Relaxed structures: La2Sb2TeS

In La2Sb2TeS, one S atom in 4 was replaced by Se or Br. All runs used one cell of 24 atoms, in which the atoms and the lattice relaxed.

La2Sb2TeS (P4/nmm), relaxed in PBE (Quantum ESPRESSO):
{"group": "P4/nmm", "origin": 2, "cell": {"a": 4.291, "c": 18.97}, "sites": [["La", "2c", 0.25, 0.25, 0.3807], ["La", "2c", 0.25, 0.25, 0.9094], ["S", "2c", 0.25, 0.25, 0.0617], ["Sb", "4f", 0.25, 0.75, 0.2371], ["Te", "2c", 0.25, 0.25, 0.5639]]}

Se substituting for S in La2Sb2TeS (P4/nmm), 1 in 4, relaxed in PBE (Quantum ESPRESSO):
24
Lattice="-4.3021 0 -4.3021 4.3021 0 -4.3021 0 -19.0142 0" pbc="T T T"
Sb -0.003 -14.485 -7.529
Sb -0.006 -4.53 -7.529
La 0 -17.268 -5.378
Sb -2.151 -14.485 -5.38
Sb 2.151 -14.485 -5.375
Te 0 -10.72 -5.378
La 0 -7.253 -5.378
Sb -2.151 -4.53 -5.384
Sb 2.151 -4.53 -5.371
S 0 -1.175 -5.378
Se -2.151 -17.821 -3.227
S 2.151 -17.833 -3.227
Sb 0.003 -14.485 -3.227
La -2.151 -11.763 -3.227
La 2.151 -11.761 -3.227
Te -2.151 -8.294 -3.227
Te 2.151 -8.292 -3.227
Sb 0.006 -4.53 -3.227
La -2.151 -1.804 -3.227
La 2.151 -1.71 -3.227
La 0 -17.268 -1.076
Te 0 -10.72 -1.076
La 0 -7.253 -1.076
S 0 -1.175 -1.076

Br substituting for S in La2Sb2TeS (P4/nmm), 1 in 4, relaxed in PBE (Quantum ESPRESSO):
24
Lattice="-4.3304 0 -4.3304 4.3304 0 -4.3304 0 -18.8786 0" pbc="T T T"
Sb 0.002 -14.386 -7.578
Sb -0.007 -4.511 -7.578
La 0 -17.064 -5.413
Sb -2.165 -14.386 -5.411
Sb 2.165 -14.386 -5.415
Te 0 -10.678 -5.413
La 0 -7.213 -5.413
Sb -2.165 -4.511 -5.42
Sb 2.165 -4.511 -5.406
S 0 -1.1 -5.413
Br -2.165 -17.721 -3.248
S 2.165 -17.678 -3.248
Sb -0.002 -14.386 -3.248
La -2.165 -11.676 -3.248
La 2.165 -11.669 -3.248
Te -2.165 -8.228 -3.248
Te 2.165 -8.226 -3.248
Sb 0.007 -4.511 -3.248
La -2.165 -1.941 -3.248
La 2.165 -1.706 -3.248
La 0 -17.064 -1.083
Te 0 -10.678 -1.083
La 0 -7.213 -1.083
S 0 -1.1 -1.083
